Relaxed structures: GaAl5P5As

In GaAl5P5As, one Al atom in 20 (site 4 of 5) was replaced by Si, Zn or Ge. All runs used one cell of 48 atoms, in which the atoms and the lattice relaxed.

GaAl5P5As (P3m1), relaxed in HISS:
{"group": "P3m1", "cell": {"a": 3.879, "c": 19.009}, "sites": [["Al", "1a", 0, 0, 0.5008], ["Al", "1b", "1/3", "2/3", 0.1701], ["Al", "1b", "1/3", "2/3", 0.6661], ["Al", "1c", "2/3", "1/3", 0.3354], ["Al", "1c", "2/3", "1/3", 0.8314], ["As", "1a", 0, 0, 0.1243], ["Ga", "1a", 0, 0, 0.9961], ["P", "1a", 0, 0, 0.6252], ["P", "1b", "1/3", "2/3", 0.2945], ["P", "1b", "1/3", "2/3", 0.7906], ["P", "1c", "2/3", "1/3", 0.4598], ["P", "1c", "2/3", "1/3", 0.9556]]}

Si substituting for Al (site 4 of 5) in GaAl5P5As (P3m1), 1 in 20, spin-polarized, relaxed in r2SCAN:
{"group": "P3m1", "cell": {"a": 7.781, "c": 19.006}, "sites": [["Al", "1a", 0, 0, 0.1693], ["Al", "1b", "1/3", "2/3", 0.4988], ["Al", "1c", "2/3", "1/3", 0.3355], ["Al", "1c", "2/3", "1/3", 0.83], ["Al", "3d", 0.0002, 0.5001, 0.1691], ["Al", "3d", 0.165, 0.33, 0.8292], ["Al", "3d", 0.1666, 0.3332, 0.3343], ["Al", "3d", 0.335, 0.1675, 0.5003], ["Al", "3d", 0.5017, 0.0034, 0.6634], ["As", "1b", "1/3", "2/3", 0.8719], ["As", "3d", 0.3336, 0.1668, 0.8755], ["Ga", "1b", "1/3", "2/3", 0.0025], ["Ga", "3d", 0.3333, 0.1666, 0.0043], ["P", "1a", 0, 0, 0.0447], ["P", "1a", 0, 0, 0.544], ["P", "1b", "1/3", "2/3", 0.3747], ["P", "1c", "2/3", "1/3", 0.2103], ["P", "1c", "2/3", "1/3", 0.7055], ["P", "3d", 0.0006, 0.5003, 0.0443], ["P", "3d", 0.0008, 0.5004, 0.54], ["P", "3d", 0.1631, 0.3262, 0.7034], ["P", "3d", 0.1666, 0.3333, 0.2097], ["P", "3d", 0.3318, 0.1659, 0.376], ["Si", "1a", 0, 0, 0.6642]]}

Si substituting for Al (site 4 of 5) in GaAl5P5As (P3m1), 1 in 20, spin-polarized, relaxed in PBEsol:
{"group": "P3m1", "cell": {"a": 7.769, "c": 18.97}, "sites": [["Al", "1a", 0, 0, 0.1694], ["Al", "1b", "1/3", "2/3", 0.4986], ["Al", "1c", "2/3", "1/3", 0.3357], ["Al", "1c", "2/3", "1/3", 0.8299], ["Al", "3d", 0.0001, 0.5001, 0.1692], ["Al", "3d", 0.1648, 0.3296, 0.829], ["Al", "3d", 0.1666, 0.3332, 0.3343], ["Al", "3d", 0.3349, 0.1675, 0.5003], ["Al", "3d", 0.5016, 0.0032, 0.6633], ["As", "1b", "1/3", "2/3", 0.8719], ["As", "3d", 0.3337, 0.1668, 0.8759], ["Ga", "1b", "1/3", "2/3", 0.0024], ["Ga", "3d", 0.3333, 0.1667, 0.0048], ["P", "1a", 0, 0, 0.0447], ["P", "1a", 0, 0, 0.5438], ["P", "1b", "1/3", "2/3", 0.3745], ["P", "1c", "2/3", "1/3", 0.2104], ["P", "1c", "2/3", "1/3", 0.7054], ["P", "3d", 0.0008, 0.5004, 0.0443], ["P", "3d", 0.0009, 0.5005, 0.5398], ["P", "3d", 0.1629, 0.3258, 0.7032], ["P", "3d", 0.1666, 0.3333, 0.2097], ["P", "3d", 0.3317, 0.1658, 0.376], ["Si", "1a", 0, 0, 0.664]]}

Zn substituting for Al (site 4 of 5) in GaAl5P5As (P3m1), 1 in 20, spin-polarized, relaxed in r2SCAN:
{"group": "P3m1", "cell": {"a": 7.781, "c": 19.097}, "sites": [["Al", "1a", 0, 0, 0.1692], ["Al", "1b", "1/3", "2/3", 0.4999], ["Al", "1c", "2/3", "1/3", 0.334], ["Al", "1c", "2/3", "1/3", 0.8283], ["Al", "3d", 0, 0.5, 0.1692], ["Al", "3d", 0.0026, 0.5013, 0.6647], ["Al", "3d", 0.1666, 0.3332, 0.3344], ["Al", "3d", 0.167, 0.3341, 0.8276], ["Al", "3d", 0.3307, 0.1654, 0.4995], ["As", "1b", "1/3", "2/3", 0.8768], ["As", "3d", 0.3332, 0.1666, 0.8758], ["Ga", "1b", "1/3", "2/3", 0.0046], ["Ga", "3d", 0.3333, 0.1666, 0.004], ["P", "1a", 0, 0, 0.0448], ["P", "1a", 0, 0, 0.5396], ["P", "1b", "1/3", "2/3", 0.3751], ["P", "1c", "2/3", "1/3", 0.2094], ["P", "1c", "2/3", "1/3", 0.705], ["P", "3d", 0.1664, 0.3328, 0.7054], ["P", "3d", 0.1667, 0.3334, 0.2097], ["P", "3d", 0.334, 0.167, 0.3747], ["P", "3d", 0.5001, 0.0002, 0.0449], ["P", "3d", 0.5002, 0.0005, 0.5402], ["Zn", "1a", 0, 0, 0.663]]}

Zn substituting for Al (site 4 of 5) in GaAl5P5As (P3m1), 1 in 20, spin-polarized, relaxed in PBEsol:
{"group": "P3m1", "cell": {"a": 7.769, "c": 19.052}, "sites": [["Al", "1a", 0, 0, 0.1693], ["Al", "1b", "1/3", "2/3", 0.5], ["Al", "1c", "2/3", "1/3", 0.3341], ["Al", "1c", "2/3", "1/3", 0.8279], ["Al", "3d", 0, 0.5, 0.1693], ["Al", "3d", 0.0034, 0.5017, 0.6649], ["Al", "3d", 0.1666, 0.3332, 0.3346], ["Al", "3d", 0.1671, 0.3343, 0.827], ["Al", "3d", 0.3305, 0.1653, 0.4997], ["As", "1b", "1/3", "2/3", 0.877], ["As", "3d", 0.333, 0.1665, 0.876], ["Ga", "1b", "1/3", "2/3", 0.0049], ["Ga", "3d", 0.3332, 0.1666, 0.0042], ["P", "1a", 0, 0, 0.0448], ["P", "1a", 0, 0, 0.5401], ["P", "1b", "1/3", "2/3", 0.3751], ["P", "1c", "2/3", "1/3", 0.2094], ["P", "1c", "2/3", "1/3", 0.7045], ["P", "3d", 0.1654, 0.3307, 0.7047], ["P", "3d", 0.1667, 0.3334, 0.2097], ["P", "3d", 0.334, 0.167, 0.3747], ["P", "3d", 0.5001, 0.0003, 0.0448], ["P", "3d", 0.5003, 0.0006, 0.5402], ["Zn", "1a", 0, 0, 0.6632]]}

Ge substituting for Al (site 4 of 5) in GaAl5P5As (P3m1), 1 in 20, spin-polarized, relaxed in r2SCAN:
{"group": "P3m1", "cell": {"a": 7.801, "c": 19.049}, "sites": [["Al", "1a", 0, 0, 0.1688], ["Al", "1b", "1/3", "2/3", 0.4988], ["Al", "1c", "2/3", "1/3", 0.3344], ["Al", "1c", "2/3", "1/3", 0.8297], ["Al", "3d", 0.1667, 0.3334, 0.334], ["Al", "3d", 0.1668, 0.3337, 0.8301], ["Al", "3d", 0.3345, 0.1673, 0.4994], ["Al", "3d", 0.5001, 0.0002, 0.169], ["Al", "3d", 0.5009, 0.0017, 0.6637], ["As", "1b", "1/3", "2/3", 0.8754], ["As", "3d", 0.3334, 0.1667, 0.8752], ["Ga", "1b", "1/3", "2/3", 0.0043], ["Ga", "3d", 0.3334, 0.1667, 0.004], ["Ge", "1a", 0, 0, 0.6656], ["P", "1a", 0, 0, 0.0444], ["P", "1a", 0, 0, 0.54], ["P", "1b", "1/3", "2/3", 0.3746], ["P", "1c", "2/3", "1/3", 0.2098], ["P", "1c", "2/3", "1/3", 0.7052], ["P", "3d", 0.0003, 0.5001, 0.5398], ["P", "3d", 0.1666, 0.3332, 0.2095], ["P", "3d", 0.1699, 0.3398, 0.7053], ["P", "3d", 0.3327, 0.1664, 0.3751], ["P", "3d", 0.5001, 0.0002, 0.0446]]}

Ge substituting for Al (site 4 of 5) in GaAl5P5As (P3m1), 1 in 20, spin-polarized, relaxed in PBEsol (doubtful):
{"group": "P3m1", "cell": {"a": 7.779, "c": 19.008}, "sites": [["Al", "1a", 0, 0, 0.1693], ["Al", "1b", "1/3", "2/3", 0.4983], ["Al", "1c", "2/3", "1/3", 0.3348], ["Al", "1c", "2/3", "1/3", 0.83], ["Al", "3d", 0, 0.5, 0.1693], ["Al", "3d", 0.1657, 0.3315, 0.8303], ["Al", "3d", 0.1667, 0.3334, 0.334], ["Al", "3d", 0.3358, 0.1679, 0.4991], ["Al", "3d", 0.5018, 0.0037, 0.6629], ["As", "1b", "1/3", "2/3", 0.8743], ["As", "3d", 0.3339, 0.1669, 0.876], ["Ga", "1b", "1/3", "2/3", 0.004], ["Ga", "3d", 0.3333, 0.1667, 0.0049], ["Ge", "1a", 0, 0, 0.6643], ["P", "1a", 0, 0, 0.0448], ["P", "1a", 0, 0, 0.5401], ["P", "1b", "1/3", "2/3", 0.3744], ["P", "1c", "2/3", "1/3", 0.2099], ["P", "1c", "2/3", "1/3", 0.7055], ["P", "3d", 0.0002, 0.5001, 0.0446], ["P", "3d", 0.0008, 0.5004, 0.5394], ["P", "3d", 0.1666, 0.3333, 0.2095], ["P", "3d", 0.1678, 0.3356, 0.7049], ["P", "3d", 0.3323, 0.1662, 0.3751]]}
